Relaxed structures: Zr5Te6

In Zr5Te6, one Zr atom in 15 (site 4 of 4) was replaced by Sc, Sn or Pb. All runs used one cell of 33 atoms, in which the atoms and the lattice relaxed.

Zr5Te6 (P-3m1), relaxed in HSE12:
{"group": "P-3m1", "cell": {"a": 11.706, "c": 7.101}, "sites": [["Te", "6i", 0.1067, 0.2135, 0.2903], ["Te", "6i", 0.1174, 0.5587, 0.2082], ["Te", "6i", 0.2242, 0.4484, 0.7547], ["Zr", "1a", 0, 0, 0], ["Zr", "2d", "1/3", "2/3", 0.4903], ["Zr", "6g", 0, 0.2962, 0], ["Zr", "6h", 0, 0.364, 0.5]]}

Sc substituting for Zr (site 4 of 4) in Zr5Te6 (P-3m1), 1 in 15, relaxed in r2SCAN:
33
Lattice="0 0.0036 7.1183 11.8477 0 0 5.9238 10.28 0.0051" pbc="T T T"
Zr 0.015 0 0
Zr 3.544 0 0
Zr 8.296 0 0
Zr 10.073 3.055 0.009
Zr 7.701 7.221 0.005
Te 9.933 5.731 1.505
Te 13.766 5.744 1.468
Te 11.844 9.094 1.584
Te 7.849 2.305 1.749
Te 5.913 5.696 1.739
Te 3.984 2.31 1.781
Te 7.82 9.171 2.049
Te 15.892 9.185 2.041
Te 11.849 2.201 2.054
Zr 11.899 6.753 3.49
Sc 4.173 0.002 3.559
Zr 7.675 0.002 3.559
Zr 5.975 3.53 3.633
Zr 9.662 3.72 3.566
Zr 13.982 3.767 3.564
Zr 8.058 6.517 3.56
Zr 15.586 6.564 3.557
Te 1.896 1.112 5.075
Te 9.968 1.099 5.083
Te 5.925 8.083 5.07
Te 9.908 7.974 5.343
Te 11.836 4.587 5.385
Te 13.773 7.978 5.374
Te 5.921 1.189 5.539
Te 4.009 4.553 5.619
Te 7.842 4.539 5.655
Zr 1.777 3.062 7.118
Zr 15.997 7.228 7.115

Sc substituting for Zr (site 4 of 4) in Zr5Te6 (P-3m1), 1 in 15, relaxed in PBEsol:
33
Lattice="0 0.0036 7.0278 11.6433 0 0 5.8217 10.0927 0.005" pbc="T T T"
Zr 0.008 0 0
Zr 3.48 0 0
Zr 8.157 0 0
Zr 1.743 3 0.002
Zr 9.904 3 0.008
Zr 7.565 7.093 0.003
Te 13.525 5.64 1.438
Te 9.766 5.632 1.456
Te 11.638 8.915 1.504
Te 3.935 2.273 1.73
Te 7.699 2.274 1.709
Te 5.816 5.568 1.706
Te 7.671 9.019 2.05
Te 15.625 9.027 2.043
Te 11.644 2.141 2.054
Zr 11.67 6.672 3.431
Sc 4.142 0.002 3.514
Zr 7.5 0.002 3.514
Zr 9.513 3.643 3.518
Zr 13.749 3.669 3.518
Zr 7.928 6.427 3.515
Zr 15.335 6.453 3.515
Zr 5.848 3.424 3.601
Te 1.85 1.077 4.983
Te 9.803 1.07 4.99
Te 5.822 7.955 4.978
Te 11.638 4.529 5.327
Te 9.756 7.824 5.303
Te 13.521 7.822 5.324
Te 5.816 1.181 5.529
Te 3.945 4.465 5.576
Te 7.704 4.456 5.595
Zr 15.725 7.096 7.025

Sn substituting for Zr (site 4 of 4) in Zr5Te6 (P-3m1), 1 in 15, relaxed in r2SCAN:
33
Lattice="0 -0.0009 7.1557 11.863 0 0 5.9315 10.3282 -0.0011" pbc="T T T"
Zr 3.578 0 0
Zr 8.329 0 0
Zr 11.809 0 0
Zr 1.777 3.086 0.018
Zr 10.038 3.059 0.015
Te 11.967 9.002 1.371
Te 9.91 5.756 1.524
Te 13.799 5.771 1.492
Te 5.914 5.702 1.673
Te 7.886 2.316 1.837
Te 3.96 2.399 1.77
Te 7.802 9.192 2
Te 11.842 2.201 2.052
Te 15.885 9.212 2.068
Zr 3.821 6.558 3.548
Zr 11.896 6.714 3.505
Sn 4.446 0 3.578
Zr 7.581 0 3.578
Zr 5.965 3.613 3.65
Zr 9.753 3.769 3.607
Zr 13.918 3.794 3.587
Zr 7.986 6.534 3.568
Te 9.953 1.115 5.086
Te 5.911 8.126 5.103
Te 1.87 1.136 5.154
Te 13.817 8.011 5.317
Te 9.892 7.929 5.384
Te 11.846 4.626 5.482
Te 3.978 4.571 5.631
Te 7.868 4.557 5.663
Te 6.036 1.326 5.784
Zr 7.708 7.241 7.137
Zr 15.97 7.268 7.14

Sn substituting for Zr (site 4 of 4) in Zr5Te6 (P-3m1), 1 in 15, relaxed in PBEsol:
33
Lattice="0 -0.0029 7.056 11.6639 0 0 5.832 10.1422 -0.004" pbc="T T T"
Zr 3.505 0 0
Zr 8.197 0 0
Zr 11.639 0 0
Zr 1.736 3.016 0.006
Zr 9.881 3.013 0.014
Te 11.761 8.823 1.306
Te 13.557 5.664 1.443
Te 9.747 5.656 1.478
Te 5.811 5.566 1.647
Te 3.907 2.362 1.718
Te 7.738 2.279 1.777
Te 11.639 2.142 2.049
Te 7.663 9.039 2.026
Te 15.637 9.054 2.057
Zr 11.692 6.647 3.438
Sn 4.396 -0.001 3.528
Zr 7.459 -0.001 3.528
Zr 13.685 3.709 3.534
Zr 7.853 6.431 3.518
Zr 3.746 6.455 3.499
Zr 5.86 3.492 3.614
Zr 9.578 3.684 3.553
Te 1.831 1.1 5.026
Te 9.806 1.085 4.995
Te 5.807 7.998 5.003
Te 9.739 7.777 5.334
Te 13.57 7.86 5.275
Te 11.643 4.573 5.405
Te 3.915 4.483 5.574
Te 7.725 4.476 5.609
Te 5.93 1.317 5.746
Zr 7.568 7.123 7.046
Zr 15.713 7.126 7.038

Pb substituting for Zr (site 4 of 4) in Zr5Te6 (P-3m1), 1 in 15, relaxed in r2SCAN:
33
Lattice="0 -0.0073 7.1768 11.9079 0 0 5.9539 10.3309 -0.0102" pbc="T T T"
Zr 3.589 0 0
Zr 8.384 0 0
Zr 11.833 0 0
Zr 10.083 3.063 0.015
Zr 13.675 3.117 0.016
Te 12.041 9.026 1.4
Te 13.847 5.78 1.483
Te 9.952 5.747 1.552
Te 3.981 2.437 1.718
Te 5.922 5.713 1.701
Te 7.904 2.312 1.816
Te 7.81 9.185 1.964
Te 11.89 2.21 2.051
Te 15.967 9.214 2.062
Zr 11.978 6.725 3.51
Pb 4.379 -0.004 3.588
Zr 7.71 -0.004 3.588
Zr 9.741 3.734 3.611
Zr 13.971 3.806 3.582
Zr 8.017 6.518 3.584
Zr 15.695 6.59 3.555
Zr 6.024 3.599 3.657
Te 10.014 1.109 5.105
Te 5.936 8.114 5.115
Te 1.856 1.138 5.202
Te 9.935 7.886 5.448
Te 13.858 8.011 5.351
Te 11.876 4.61 5.466
Te 3.998 4.577 5.615
Te 7.893 4.543 5.684
Te 6.087 1.297 5.767
Zr 7.721 7.206 7.151
Zr 16.037 7.26 7.151

Pb substituting for Zr (site 4 of 4) in Zr5Te6 (P-3m1), 1 in 15, relaxed in PBEsol:
33
Lattice="0 -0.007 7.0749 11.7012 0 0 5.8506 10.1437 -0.0097" pbc="T T T"
Zr 3.515 0 0
Zr 8.238 0 0
Zr 11.659 0 0
Zr 9.913 3.021 0.014
Zr 13.433 3.038 0.007
Te 11.824 8.831 1.31
Te 13.598 5.669 1.45
Te 9.779 5.652 1.495
Te 3.926 2.4 1.676
Te 5.824 5.577 1.666
Te 7.758 2.28 1.771
Te 11.677 2.148 2.048
Te 7.663 9.035 1.996
Te 15.7 9.052 2.052
Zr 11.737 6.653 3.447
Pb 4.366 -0.003 3.537
Zr 7.546 -0.003 3.537
Zr 13.735 3.706 3.535
Zr 7.884 6.43 3.53
Zr 3.738 6.471 3.507
Zr 5.886 3.483 3.618
Zr 9.589 3.665 3.558
Te 9.849 1.085 5.013
Te 5.826 7.988 5.018
Te 1.813 1.102 5.069
Te 13.609 7.857 5.294
Te 11.674 4.56 5.399
Te 9.776 7.737 5.389
Te 3.929 4.485 5.57
Te 7.747 4.467 5.616
Te 5.973 1.306 5.755
Zr 7.582 7.098 7.058
Zr 15.764 7.116 7.051

Pb substituting for Zr (site 4 of 4) in Zr5Te6 (P-3m1), 1 in 15, relaxed in HSE12:
33
Lattice="0 -0.0085 7.14 11.791 0 0 5.8955 10.2298 -0.012" pbc="T T T"
Zr 3.53 0 0
Zr 8.328 0 0
Zr 11.719 0 0
Zr 9.988 3.017 0.012
Zr 13.531 3.07 0.014
Te 11.926 8.94 1.378
Te 9.854 5.69 1.528
Te 13.711 5.726 1.461
Te 3.945 2.416 1.704
Te 5.863 5.654 1.677
Te 7.823 2.291 1.804
Te 7.727 9.095 1.974
Te 11.773 2.182 2.054
Te 15.825 9.128 2.066
Zr 15.54 6.518 3.536
Zr 11.863 6.642 3.493
Pb 4.333 -0.004 3.57
Zr 7.637 -0.004 3.57
Zr 5.968 3.579 3.635
Zr 9.644 3.703 3.592
Zr 13.828 3.777 3.563
Zr 7.932 6.444 3.565
Te 9.93 1.093 5.062
Te 5.878 8.039 5.074
Te 1.831 1.126 5.154
Te 13.719 7.93 5.324
Te 9.84 7.805 5.424
Te 11.759 4.568 5.451
Te 3.958 4.531 5.6
Te 6.031 1.281 5.75
Te 7.815 4.495 5.667
Zr 7.635 7.152 7.114
Zr 15.884 7.204 7.116
